Relaxed structures: La3Tl

Biaxial strain was applied to La3Tl in the (001) plane. Positive strain is tensile. The atoms and the rest of the lattice relaxed, so that the only stress is the imposed one.

La3Tl (Pm-3m), unstable to distortion according to a learned potential, relaxed in r2SCAN (VASP):
{"group": "Pm-3m", "cell": {"a": 5.069}, "sites": [["La", "3c", 0, 0.5, 0.5], ["Tl", "1a", 0, 0, 0]]}

La3Tl (Pm-3m), -2.4% biaxial strain in the (001) plane, relaxed in r2SCAN (VASP):
{"group": "P4/mmm", "cell": {"a": 4.947, "c": 5.199}, "sites": [["La", "1c", 0.5, 0.5, 0], ["La", "2e", 0, 0.5, 0.5], ["Tl", "1a", 0, 0, 0]]}

La3Tl (Pm-3m), -2.4% biaxial strain in the (001) plane, relaxed in PBEsol (VASP):
{"group": "P4/mmm", "cell": {"a": 4.851, "c": 5.102}, "sites": [["La", "1c", 0.5, 0.5, 0], ["La", "2e", 0, 0.5, 0.5], ["Tl", "1a", 0, 0, 0]]}

La3Tl (Pm-3m), -1.2% biaxial strain in the (001) plane, relaxed in r2SCAN (VASP):
{"group": "P4/mmm", "cell": {"a": 5.008, "c": 5.137}, "sites": [["La", "1c", 0.5, 0.5, 0], ["La", "2e", 0, 0.5, 0.5], ["Tl", "1a", 0, 0, 0]]}

La3Tl (Pm-3m), -1.2% biaxial strain in the (001) plane, relaxed in PBEsol (VASP):
{"group": "P4/mmm", "cell": {"a": 4.911, "c": 5.039}, "sites": [["La", "1c", 0.5, 0.5, 0], ["La", "2e", 0, 0.5, 0.5], ["Tl", "1a", 0, 0, 0]]}

La3Tl (Pm-3m), +1.2% biaxial strain in the (001) plane, relaxed in r2SCAN (VASP):
{"group": "P4/mmm", "cell": {"a": 5.13, "c": 4.995}, "sites": [["La", "1c", 0.5, 0.5, 0], ["La", "2e", 0, 0.5, 0.5], ["Tl", "1a", 0, 0, 0]]}

La3Tl (Pm-3m), +1.2% biaxial strain in the (001) plane, relaxed in PBEsol (VASP):
{"group": "P4/mmm", "cell": {"a": 5.03, "c": 4.901}, "sites": [["La", "1c", 0.5, 0.5, 0], ["La", "2e", 0, 0.5, 0.5], ["Tl", "1a", 0, 0, 0]]}

La3Tl (Pm-3m), +2.4% biaxial strain in the (001) plane, relaxed in r2SCAN (VASP):
{"group": "P4/mmm", "cell": {"a": 5.191, "c": 4.931}, "sites": [["La", "1c", 0.5, 0.5, 0], ["La", "2e", 0, 0.5, 0.5], ["Tl", "1a", 0, 0, 0]]}

La3Tl (Pm-3m), +2.4% biaxial strain in the (001) plane, relaxed in PBEsol (VASP):
{"group": "P4/mmm", "cell": {"a": 5.089, "c": 4.836}, "sites": [["La", "1c", 0.5, 0.5, 0], ["La", "2e", 0, 0.5, 0.5], ["Tl", "1a", 0, 0, 0]]}

La3Tl (Pm-3m), +2.4% biaxial strain in the (001) plane, other dimensions held, relaxed in r2SCAN (VASP):
{"group": "P4/mmm", "cell": {"a": 5.191, "c": 5.069}, "sites": [["La", "1c", 0.5, 0.5, 0], ["La", "2e", 0, 0.5, 0.5], ["Tl", "1a", 0, 0, 0]]}

La3Tl (Pm-3m), +2.4% biaxial strain in the (001) plane, other dimensions held, relaxed in PBEsol (VASP):
{"group": "P4/mmm", "cell": {"a": 5.089, "c": 4.97}, "sites": [["La", "1c", 0.5, 0.5, 0], ["La", "2e", 0, 0.5, 0.5], ["Tl", "1a", 0, 0, 0]]}
